Relaxed structures: TiTaCo6

One point defect at a time was put into TiTaCo6: Ta-on-Ti antisite; Co vacancy (next to 8 Co and 4 Ti); H interstitial. The perfect cell has 32 atoms. Its lattice was held, and the atoms relaxed.

A neutral Ta-on-Ti antisite in TiTaCo6 (P4/mmm), 32-atom cell, relaxed in LDA (VASP):
{"group": "I4/mmm", "cell": {"a": 7.062, "c": 14.064}, "sites": [["Co", "8f", 0.25, 0.25, 0.25], ["Co", "8h", 0.2477, 0.2477, 0.5], ["Co", "16n", 0, 0.2498, 0.3773], ["Co", "16n", 0, 0.2522, 0.1236], ["Ta", "2a", 0, 0, 0], ["Ta", "4d", 0, 0.5, 0.25], ["Ta", "4e", 0, 0, 0.2501], ["Ti", "2b", 0, 0, 0.5], ["Ti", "4c", 0, 0.5, 0]]}

A neutral Co vacancy (next to 8 Co and 4 Ti) in TiTaCo6 (P4/mmm), 32-atom cell, relaxed in LDA (VASP):
{"group": "I4/mmm", "cell": {"a": 7.062, "c": 14.064}, "sites": [["Co", "2a", 0, 0, 0], ["Co", "4c", 0, 0.5, 0], ["Co", "4d", 0, 0.5, 0.25], ["Co", "4e", 0, 0, 0.251], ["Co", "16n", 0, 0.2489, 0.3762], ["Co", "16n", 0, 0.2494, 0.1213], ["Ta", "8f", 0.25, 0.25, 0.25], ["Ti", "8h", 0.244, 0.244, 0.5]]}

A neutral H interstitial in TiTaCo6 (P4/mmm), 32-atom cell, relaxed in LDA (VASP):
{"group": "I4mm", "cell": {"a": 7.062, "c": 14.064}, "sites": [["Co", "2a", 0, 0, 0.0116], ["Co", "2a", 0, 0, 0.2615], ["Co", "2a", 0, 0, 0.509], ["Co", "2a", 0, 0, 0.763], ["Co", "4b", 0, 0.5, 0.0113], ["Co", "4b", 0, 0.5, 0.2614], ["Co", "8d", 0, 0.2498, 0.134], ["Co", "8d", 0, 0.2501, 0.8887], ["Co", "8d", 0, 0.2504, 0.3891], ["Co", "8d", 0, 0.2537, 0.6342], ["H", "2a", 0, 0, 0.6333], ["Ta", "8c", 0.2487, 0.2487, 0.2621], ["Ti", "8c", 0.2485, 0.2485, 0.0109]]}
